Relaxed structures: InGa2As3

One point defect at a time was put into InGa2As3: Ga-on-As antisite (next to 1 Ga and 3 In); Cu interstitial. The perfect cell has 24 atoms. Its lattice was held, and the atoms relaxed.

A neutral Ga-on-As antisite (next to 1 Ga and 3 In) in InGa2As3 (P3m1), 24-atom cell, relaxed in PBE (GPAW):
{"group": "P3m1", "cell": {"a": 8.35, "c": 10.252}, "sites": [["As", "1b", "1/3", "2/3", 0.2556], ["As", "1c", "2/3", "1/3", 0.5868], ["As", "3d", 0.1676, 0.3352, 0.5807], ["As", "3d", 0.3352, 0.1676, 0.2664], ["As", "3d", 0.5016, 0.0031, 0.9038], ["Ga", "1a", 0, 0, 0.6537], ["Ga", "1a", 0, 0, 0.8897], ["Ga", "1c", "2/3", "1/3", 0.3447], ["Ga", "3d", 0.001, 0.5005, 0.6597], ["Ga", "3d", 0.1686, 0.3373, 0.3381], ["In", "1b", "1/3", "2/3", 0.9965], ["In", "3d", 0.3282, 0.1641, 0.0091]]}

A neutral Cu interstitial in InGa2As3 (P3m1), 24-atom cell, relaxed in PBE (GPAW):
{"group": "P3m1", "cell": {"a": 8.35, "c": 10.252}, "sites": [["As", "1a", 0, 0, 0.907], ["As", "1b", "1/3", "2/3", 0.2785], ["As", "1c", "2/3", "1/3", 0.5905], ["As", "3d", 0.0058, 0.5029, 0.9074], ["As", "3d", 0.1652, 0.3304, 0.5886], ["As", "3d", 0.3336, 0.1668, 0.2688], ["Cu", "1c", "2/3", "1/3", 0.8493], ["Ga", "1a", 0, 0, 0.665], ["Ga", "1c", "2/3", "1/3", 0.3424], ["Ga", "3d", 0.0046, 0.5023, 0.6616], ["Ga", "3d", 0.1652, 0.3305, 0.3454], ["In", "1b", "1/3", "2/3", 0.0226], ["In", "3d", 0.3292, 0.1646, 0.0101]]}
